Computed properties of MnRu3 (Pmmm)

MnRu3 was derived from MnFe3 (P2/m; itself made from Fe by substitution) by replacing Fe by Ru.

How was it computed?
Structure relaxed by PBE in the program GPAW. Relaxed separately: the machine-learned potential MACE-MPA-0.

Computing times, on virtual CPUs of a shared server
Method | k-points | One run
PBE (GPAW) | 14×9×8 | 3.6 min on 8 CPUs
rSCAN (VASP) | 14×9×8 | not given
MACE-MPA-0 | n/a | under 1 s on 1 CPU
One run is the wall time to compute the 4-atom cell from scratch, at fixed geometry with those k-points, plus any analysis of its bands, orbitals and charges, which differs between methods.

The cell's proportions changed by 43% as it relaxed. The density of states is a broadened average over interpolated bands, and can be 20% or more from the value at the Fermi level itself. The formation energy's elemental references include antiferromagnetic fcc Mn. The Fermi velocity is from interpolated bands, which at times puts it 10 to 20% too low. The spins were started parallel, and another order may lie lower.

Where are the atoms?
The crystal is orthorhombic (Pmmm). Its primitive cell in extended XYZ format, in Å:
4
Lattice="2.637 0 -0.4509 0 3.7494 0 -1.7401 0 5.6935" pbc="T T T"
Mn -0.87 1.875 2.847
Ru 0.229 0 1.341
Ru 0.668 0 3.901
Ru 1.318 1.875 -0.225

What does the calculation predict?
Property | PBE | MACE-MPA-0
Formation energy (eV/atom) | 0.091 | 0.074
Spin moment per atom (μB) | 0.40 | n/a
Volume per atom (Å³) | 13.34 | 13.60
Bulk modulus (GPa) | n/a | 249
Density of states at E_F (states/eV per atom) | 1.11 | n/a
Mean Fermi velocity (10⁵ m/s) | 3.9 | n/a

It has no band gap in PBE, and the states at the Fermi level are mainly Ru d and Mn d.

What is known of its stability?
At 0 K, MACE-MPA-0 finds no imaginary vibration in a supercell of 64 atoms. In PBE it is unstable against its elements.